Relaxed structures: Ca2NCl

In Ca2NCl, every Ca atom was replaced by Mg, Sr or Ba. Each began in the structure of Ca2NCl, and the atoms and the lattice relaxed within its symmetry.

Ca2NCl (R-3m), relaxed in r2SCAN (VASP):
{"group": "R-3m", "cell": {"a": 3.656, "c": 19.74}, "sites": [["Ca", "6c", 0, 0, 0.2288], ["Cl", "3a", 0, 0, 0], ["N", "3b", 0, 0, 0.5]]}

Mg2NCl (R-3m), relaxed in r2SCAN (VASP):
{"group": "R-3m", "cell": {"a": 3.289, "c": 17.772}, "sites": [["Cl", "3a", 0, 0, 0], ["Mg", "6c", 0, 0, 0.2228], ["N", "3b", 0, 0, 0.5]]}

Sr2NCl (R-3m), relaxed in r2SCAN (VASP):
{"group": "R-3m", "cell": {"a": 3.893, "c": 21.116}, "sites": [["Cl", "3a", 0, 0, 0], ["N", "3b", 0, 0, 0.5], ["Sr", "6c", 0, 0, 0.2303]]}

Sr2NCl (R-3m), held on the lattice of Ca2NCl, relaxed in r2SCAN (VASP):
{"group": "R-3m", "cell": {"a": 3.656, "c": 19.739}, "sites": [["Cl", "3a", 0, 0, 0], ["N", "3b", 0, 0, 0.5], ["Sr", "6c", 0, 0, 0.233]]}

Sr2NCl (R-3m), held on the lattice of Ca2NCl, relaxed in PBEsol (VASP):
{"group": "R-3m", "cell": {"a": 3.618, "c": 19.607}, "sites": [["Cl", "3a", 0, 0, 0], ["N", "3b", 0, 0, 0.5], ["Sr", "6c", 0, 0, 0.2334]]}
